Relaxed structures: CoPdSi

In CoPdSi, every Co atom was replaced by Ti, Ni or Ru. Each began in the structure of CoPdSi, and the atoms and the lattice relaxed within its symmetry.

CoPdSi (P4/nmm), relaxed in r2SCAN (VASP):
{"group": "P4/nmm", "origin": 2, "cell": {"a": 3.546, "c": 5.987}, "sites": [["Co", "2a", 0.25, 0.75, 0], ["Pd", "2c", 0.25, 0.25, 0.6309], ["Si", "2c", 0.25, 0.25, 0.2311]]}

CoPdSi (P4/nmm), relaxed in PBEsol (VASP):
{"group": "P4/nmm", "origin": 2, "cell": {"a": 3.51, "c": 6.019}, "sites": [["Co", "2a", 0.25, 0.75, 0], ["Pd", "2c", 0.25, 0.25, 0.6316], ["Si", "2c", 0.25, 0.25, 0.2346]]}

CoPdSi (P4/nmm), relaxed in MS-PBEl (VASP):
{"group": "P4/nmm", "origin": 2, "cell": {"a": 3.53, "c": 5.988}, "sites": [["Co", "2a", 0.25, 0.75, 0], ["Pd", "2c", 0.25, 0.25, 0.6323], ["Si", "2c", 0.25, 0.25, 0.2334]]}

TiPdSi (P4/nmm), unstable to distortion according to a learned potential, relaxed in r2SCAN (VASP):
{"group": "P4/nmm", "origin": 2, "cell": {"a": 3.684, "c": 6.65}, "sites": [["Pd", "2c", 0.25, 0.25, 0.6586], ["Si", "2c", 0.25, 0.25, 0.2908], ["Ti", "2a", 0.25, 0.75, 0]]}

TiPdSi (P4/nmm), unstable to distortion according to a learned potential, relaxed in PBEsol (VASP):
{"group": "P4/nmm", "origin": 2, "cell": {"a": 3.641, "c": 6.629}, "sites": [["Pd", "2c", 0.25, 0.25, 0.6592], ["Si", "2c", 0.25, 0.25, 0.2921], ["Ti", "2a", 0.25, 0.75, 0]]}

TiPdSi (P4/nmm), unstable to distortion according to a learned potential, relaxed in MS-PBEl (VASP):
{"group": "P4/nmm", "origin": 2, "cell": {"a": 3.673, "c": 6.66}, "sites": [["Pd", "2c", 0.25, 0.25, 0.6571], ["Si", "2c", 0.25, 0.25, 0.2925], ["Ti", "2a", 0.25, 0.75, 0]]}

NiPdSi (P4/nmm), relaxed in PBEsol (VASP):
{"group": "P4/nmm", "origin": 2, "cell": {"a": 3.512, "c": 6.044}, "sites": [["Ni", "2a", 0.25, 0.75, 0], ["Pd", "2c", 0.25, 0.25, 0.6355], ["Si", "2c", 0.25, 0.25, 0.2427]]}

NiPdSi (P4/nmm), relaxed in MS-PBEl (VASP):
{"group": "P4/nmm", "origin": 2, "cell": {"a": 3.513, "c": 6.063}, "sites": [["Ni", "2a", 0.25, 0.75, 0], ["Pd", "2c", 0.25, 0.25, 0.6353], ["Si", "2c", 0.25, 0.25, 0.2431]]}

RuPdSi (P4/nmm), relaxed in PBEsol (VASP):
{"group": "P4/nmm", "origin": 2, "cell": {"a": 3.787, "c": 5.999}, "sites": [["Pd", "2c", 0.25, 0.25, 0.6326], ["Ru", "2a", 0.25, 0.75, 0], ["Si", "2c", 0.25, 0.25, 0.2446]]}

RuPdSi (P4/nmm), relaxed in MS-PBEl (VASP) (doubtful: it relaxed to a cell whose proportions differ from the given one's by over 8%):
{"group": "P4/nmm", "origin": 2, "cell": {"a": 3.754, "c": 6.136}, "sites": [["Pd", "2c", 0.25, 0.25, 0.6273], ["Ru", "2a", 0.25, 0.75, 0], ["Si", "2c", 0.25, 0.25, 0.2474]]}

RuPdSi (P4/nmm), held on the lattice of CoPdSi, relaxed in r2SCAN (VASP):
{"group": "P4/nmm", "origin": 2, "cell": {"a": 3.546, "c": 5.987}, "sites": [["Pd", "2c", 0.25, 0.25, 0.6277], ["Ru", "2a", 0.25, 0.75, 0], ["Si", "2c", 0.25, 0.25, 0.2558]]}

RuPdSi (P4/nmm), held on the lattice of CoPdSi, relaxed in PBEsol (VASP):
{"group": "P4/nmm", "origin": 2, "cell": {"a": 3.51, "c": 6.019}, "sites": [["Pd", "2c", 0.25, 0.25, 0.6285], ["Ru", "2a", 0.25, 0.75, 0], ["Si", "2c", 0.25, 0.25, 0.2585]]}

RuPdSi (P4/nmm), held on the lattice of CoPdSi, relaxed in MS-PBEl (VASP):
{"group": "P4/nmm", "origin": 2, "cell": {"a": 3.53, "c": 5.988}, "sites": [["Pd", "2c", 0.25, 0.25, 0.6295], ["Ru", "2a", 0.25, 0.75, 0], ["Si", "2c", 0.25, 0.25, 0.2584]]}
